Orthorhombic TaNbNi2Si2 from first principles

This crystal was derived from NbNiSi (Pnma) by replacing 50% of the Nb by Ta in an ordered pattern.

Method
The geometry is from r2SCAN (our DFT code, 500 eV cutoff) under symmetry constraints. Values from the hybrid HSE06 (our DFT code) and the machine-learned potential SevenNet-l3i5 follow a separate relaxation.

Computing times, on virtual CPUs of a shared AMD EPYC server
Method | k-points | One run
r2SCAN (our DFT code) | 5×8×4 | 1.8 min on 1 CPU
TM (VASP) | 5×8×4 | not given
r2SCAN (our DFT code, second run) | 5×8×4 | 73 s on 1 CPU
HISS (our DFT code) | 5×8×4 | 3.9 min on 4 CPUs
HSE06 (our DFT code) | 5×8×4 | 2.4 min on 6 CPUs
SevenNet-l3i5 | n/a | under 1 s on 1 CPU
One run is the wall time to compute the 12-atom cell from scratch, at fixed geometry with those k-points, plus any analysis of its bands, orbitals and charges, which differs between methods.

The properties listed below are for a state with no moment on Ni. HSE06 tends to make a metal's bands too wide and its moments too large, so a GGA is often nearer to measurement. The density of states is a broadened average over interpolated bands, and can be 20% or more from the value at the Fermi level itself.

Structure
data_TaNbNi2Si2
_symmetry_space_group_name_H-M 'Pmn21'
_symmetry_Int_Tables_number 31
_cell_length_a 3.669
_cell_length_b 6.197
_cell_length_c 7.028
_cell_angle_alpha 90
_cell_angle_beta 90
_cell_angle_gamma 90
loop_
_atom_site_label
_atom_site_fract_x
_atom_site_fract_y
_atom_site_fract_z
Si1 0 0.0317 0.1155
Si2 0 0.5321 0.3844
Ni1 0 0.9049 0.4316
Ni2 0 0.4038 0.0693
Ta1 0 0.7673 0.823
Nb1 0 0.2675 0.6762

Stability
At 0 K, PBEsol in our DFT code finds no imaginary vibration at the zone centre.

Properties
Formation energy (eV/atom): r2SCAN gives −0.736, HSE06 gives −0.776, SevenNet-l3i5 gives −0.727
Volume per atom (Å³): r2SCAN gives 13.32, HSE06 gives 13.26, SevenNet-l3i5 gives 13.59
Bulk modulus (GPa): r2SCAN gives 230, HSE06 gives 232, SevenNet-l3i5 gives 208
Density of states within 0.4 eV of E_F (states/eV per atom): r2SCAN gives 0.56, HSE06 gives 0.40
Shear modulus (GPa): r2SCAN gives 106, HSE06 gives 96, SevenNet-l3i5 gives 79
Debye temperature from elasticity (K): r2SCAN gives 474, HSE06 gives 452, SevenNet-l3i5 gives 412

It has no band gap in r2SCAN, and the states at the Fermi level are mainly Ni d and Nb d. It has none in HISS or HSE06 either.